Relaxed structures: BaSr2Mg3O6

Shear strain was applied to BaSr2Mg3O6 between [100] and [010]. The strain is the decrease of the right angle between them, in hundredths of a radian. Indices refer to the conventional cell of the ordered crystal (C2). On the hexagonal axes of the simpler crystal in which Sr and Ba aren't told apart, [010] is of the type <11-20> and [100] is of the type <10-10>. Only the atoms relaxed in the strained cells.

BaSr2Mg3O6 (C2), +1.5% shear strain between [100] and [010], relaxed in HSE06:
12
Lattice="4.9864 -2.8305 -0.0026 0.043 5.7361 0 -0.0965 -0.0007 6.6002" pbc="T T T"
Sr 3.294 1.882 0.068
O 3.452 -1.367 0.355
Mg 0.001 2.386 1.099
O 1.532 1.475 1.845
Sr 1.713 4.732 2.126
O 4.432 0.889 2.457
Mg 2.875 1.687 3.292
O 2.752 3.466 4.029
Ba 4.928 -0.85 4.397
O 2.166 0.596 4.771
Mg 2.002 -1.183 5.507
O 0.497 3.716 6.34

BaSr2Mg3O6 (C2), +1.5% shear strain between [100] and [010], relaxed in PBEsol:
12
Lattice="4.9708 -2.8197 0.0013 0.0429 5.7142 0 -0.0911 -0.0007 6.5935" pbc="T T T"
Sr 3.285 1.869 0.084
O 3.429 -1.38 0.355
Mg 4.973 -0.467 1.099
O 1.541 1.452 1.847
Sr 1.709 4.708 2.112
O 4.434 0.878 2.462
Mg 2.88 1.69 3.297
O 2.749 3.485 4.001
Ba 4.916 -0.842 4.397
O 2.163 0.625 4.794
Mg 1.987 -1.17 5.497
O 0.487 3.693 6.33

BaSr2Mg3O6 (C2), +1.5% shear strain between [100] and [010], relaxed in r2SCAN:
12
Lattice="4.992 -2.8353 -0.0103 0.0431 5.7458 -0.0001 -0.1068 -0.0007 6.5934" pbc="T T T"
Sr 3.295 1.893 0.044
O 3.45 -1.359 0.36
Mg 4.992 -0.436 1.087
O 1.536 1.488 1.83
Sr 1.715 4.748 2.14
O 4.438 0.896 2.447
Mg 2.878 1.69 3.276
O 2.744 3.448 4.05
Ba 4.927 -0.861 4.385
O 2.167 0.574 4.733
Mg 2.033 4.562 5.506
O 0.484 3.727 6.333

BaSr2Mg3O6 (C2), +3% shear strain between [100] and [010], relaxed in HSE06:
12
Lattice="4.9649 -2.7929 -0.0025 0.086 5.7361 0 -0.0965 -0.0014 6.6002" pbc="T T T"
Sr 3.299 1.909 0.068
O 3.446 -1.337 0.356
Mg 0.019 2.386 1.097
O 1.546 1.479 1.849
Sr 1.74 4.742 2.122
O 4.445 0.928 2.456
Mg 2.885 1.708 3.294
O 2.782 3.487 4.028
Ba 4.912 -0.814 4.396
O 2.176 0.615 4.774
Mg 1.99 -1.165 5.507
O 0.534 3.713 6.339

BaSr2Mg3O6 (C2), +3% shear strain between [100] and [010], relaxed in PBEsol:
12
Lattice="4.9494 -2.7823 0.0013 0.0858 5.7142 0 -0.0911 -0.0014 6.5935" pbc="T T T"
Sr 3.29 1.897 0.082
O 3.423 -1.349 0.356
Mg 4.968 -0.43 1.098
O 1.555 1.457 1.849
Sr 1.735 4.718 2.11
O 4.447 0.917 2.461
Mg 2.888 1.709 3.298
O 2.78 3.505 4.001
Ba 4.901 -0.805 4.396
O 2.172 0.643 4.796
Mg 1.975 -1.152 5.497
O 0.523 3.692 6.331

BaSr2Mg3O6 (C2), +3% shear strain between [100] and [010], relaxed in r2SCAN:
12
Lattice="4.9704 -2.7976 -0.0103 0.0861 5.7458 -0.0002 -0.1068 -0.0014 6.5934" pbc="T T T"
Sr 3.3 1.92 0.044
O 3.443 -1.328 0.361
Mg 4.988 -0.399 1.086
O 1.55 1.492 1.832
Sr 1.742 4.758 2.137
O 4.451 0.935 2.446
Mg 2.887 1.709 3.277
O 2.774 3.469 4.049
Ba 4.912 -0.824 4.384
O 2.176 0.592 4.736
Mg 2.064 4.58 5.506
O 0.521 3.724 6.333

BaSr2Mg3O6 (C2), +4.5% shear strain between [100] and [010], relaxed in HSE06:
12
Lattice="4.9434 -2.7554 -0.0025 0.1291 5.7361 -0.0001 -0.0965 -0.0021 6.6002" pbc="T T T"
Sr 3.305 1.937 0.068
O 3.44 -1.306 0.356
Mg 4.98 -0.371 1.094
O 1.56 1.483 1.851
Sr 1.765 4.751 2.119
O 4.457 0.967 2.454
Mg 2.893 1.727 3.294
O 2.812 3.508 4.026
Ba 4.898 -0.776 4.396
O 2.186 0.634 4.777
Mg 1.98 -1.147 5.506
O 0.573 3.71 6.341

BaSr2Mg3O6 (C2), +4.5% shear strain between [100] and [010], relaxed in PBEsol:
12
Lattice="4.928 -2.7449 0.0013 0.1287 5.7142 0 -0.0911 -0.0021 6.5935" pbc="T T T"
Sr 3.295 1.924 0.084
O 3.418 -1.32 0.356
Mg 4.963 -0.393 1.096
O 1.568 1.462 1.852
Sr 1.762 4.727 2.106
O 4.459 0.956 2.459
Mg 2.897 1.729 3.299
O 2.81 3.527 3.999
Ba 4.886 -0.768 4.396
O 2.183 0.662 4.799
Mg 1.964 -1.134 5.497
O 0.561 3.688 6.331

BaSr2Mg3O6 (C2), +4.5% shear strain between [100] and [010], relaxed in r2SCAN:
12
Lattice="4.9489 -2.76 -0.0102 0.1292 5.7458 -0.0003 -0.1068 -0.0021 6.5934" pbc="T T T"
Sr 3.306 1.947 0.045
O 3.439 -1.298 0.36
Mg 4.984 -0.363 1.085
O 1.563 1.496 1.836
Sr 1.767 4.768 2.132
O 4.463 0.975 2.444
Mg 2.896 1.729 3.279
O 2.803 3.49 4.047
Ba 4.896 -0.788 4.383
O 2.186 0.612 4.74
Mg 1.967 -1.148 5.506
O 0.56 3.721 6.334
